Crystal record: Ga3Al2InSb3As3 (P1)

This crystal was modelled from GaBPAs (Pmm2; itself made from GaP by substitution) by replacing P by Sb, then replacing B by In, then replacing 66.7% of the In by Al in an ordered pattern.

PBEsol: plane-wave DFT (VASP), gave the structure
HSE06: hybrid DFT (VASP), at the PBEsol geometry
TASK: meta-GGA DFT (VASP), at the PBEsol geometry

Computing times, on virtual CPUs of a shared AMD EPYC server
Method | k-points | One run
PBEsol (VASP) | 5×4×3 | 4.2 min on 2 CPUs
TASK (VASP) | 5×4×3 | 35 min on 2 CPUs
r2SCAN0 (VASP) | 3×2×2 | 4.4 min on 8 CPUs
HSE06 (VASP) | 3×2×2 | 5.3 min on 8 CPUs
One run is the wall time to compute the 12-atom cell from scratch, at fixed geometry with those k-points, plus any analysis of its bands, orbitals and charges, which differs between methods.

Spin-orbit coupling is left out of the properties listed below, though the crystal holds Sb. Optical values are for the mean permittivity over polarisations, from direct transitions, broadened by 0.1 eV or more, and lack excitons, local fields and phonons. They have a k-mesh of their own, which can leave them a few per cent off. The onset of absorption is not the band gap. In tests on known crystals, it was typically 23% too low in PBEsol and 8% too low in r2SCAN. They have a k-mesh of their own (8×6×4), which can leave them a few per cent off. In tests on transparent crystals, the index at 589 nm was typically 11% too high in PBEsol and 6% too high in r2SCAN. TASK is a meta-GGA for band gaps, whose exchange depends strongly on the kinetic energy density, with LDA correlation.

The crystal is triclinic (P1). Its primitive cell in fractional coordinates:
a, b, c = 5.958, 7.316, 8.462 Å; α, β, γ = 72.99°, 90.11°, 113.96°
Al 0.6624 0.3225 0.1555
Al 0.3249 0.6493 0.8304
In 0.9942 0.9911 0.4946
Sb 0.5865 0.6674 0.0829
Sb 0.909 0.3496 0.4133
Sb 0.2607 0.9985 0.7609
Ga 0.0068 0.0106 0.0057
Ga 0.339 0.6773 0.3356
Ga 0.6716 0.3451 0.6762
As 0.9194 0.3327 0.9176
As 0.2621 0.0021 0.2402
As 0.5633 0.6536 0.5872

Al has 2 As at 2.49 to 2.50 and 2 Sb at 2.63 to 2.65 Å; In has 2 As at 2.65 and 2 Sb at 2.75 to 2.76 Å; Ga has 2 As at 2.50 to 2.52 and 2 Sb at 2.61 to 2.63 Å.

Property | Method and value
Band gap (eV) | PBEsol gives 0.00, HSE06 gives 0.69, TASK gives 0.76
Formation energy (eV/atom) | PBEsol gives −0.182
Volume per atom (Å³) | PBEsol gives 26.62
Onset of strong absorption (10 per μm), in eV | TASK gives 2.41
Reflectance at 589 nm (%) | PBEsol gives 42.0, TASK gives 31.5
Refractive index at 589 nm | PBEsol gives 4.29, TASK gives 3.53

It has no band gap in PBEsol.